Relaxed structures: Sn2STe

Films of Sn2STe with (010) faces were cut to different thicknesses. Each has the bulk's composition, and bare surfaces. Indices refer to the conventional cell of the ordered crystal (Cm). On the cubic axes of the simpler crystal in which S and Te aren't told apart, (010) is of the type {110}. The in-plane lattice was held at the bulk's, and all atoms relaxed.

The (010) surface of Sn2STe (Cm), 4.3 Å film, relaxed in PBEsol (Quantum ESPRESSO):
8
Lattice="7.3062 0.0015 0 -2.4794 6.9447 0 0 0 15.1321" pbc="T T F"
Sn 3.557 0.191 6.535
Te 3.582 5.328 6.514
Sn -1.073 3.452 6.572
S 1.172 1.885 7.069
S -0.068 5.358 8.063
Te 4.821 1.856 8.618
Sn 2.318 3.664 8.598
Sn -2.313 6.925 8.56

The (010) surface of Sn2STe (Cm), 6.4 Å film, relaxed in PBEsol (Quantum ESPRESSO):
12
Lattice="7.3062 0.0015 0 -2.4794 6.9447 0 0 0 17.2643" pbc="T T F"
Te 3.489 5.417 6.406
Sn -0.856 3.532 6.605
Sn 1.118 6.814 6.607
S 1.043 2.016 6.807
Sn 0.057 0.159 8.632
Te 4.824 1.853 8.632
Sn 2.321 3.608 8.632
S -0.036 5.283 8.632
S 1.043 2.016 10.457
Sn -0.856 3.532 10.66
Sn 1.118 6.814 10.657
Te 3.489 5.417 10.858

The (010) surface of Sn2STe (Cm), 8.5 Å film, relaxed in PBEsol (Quantum ESPRESSO):
16
Lattice="7.3062 0.0015 0 -2.4794 6.9447 0 0 0 19.3964" pbc="T T F"
Te 3.577 5.332 6.436
Sn 3.502 0.007 6.535
Sn -0.941 3.577 6.534
S 1.156 1.9 6.789
S -0.074 5.344 8.31
Sn 0.135 0.081 8.428
Te 4.828 1.877 8.431
Sn 2.293 3.596 8.464
Sn 3.532 0.123 10.932
Sn -1.105 3.553 10.968
Te 3.588 5.349 10.966
S 1.166 1.872 11.086
S -0.084 5.373 12.607
Sn 0.299 0.105 12.862
Sn 2.262 3.479 12.862
Te 4.817 1.86 12.96
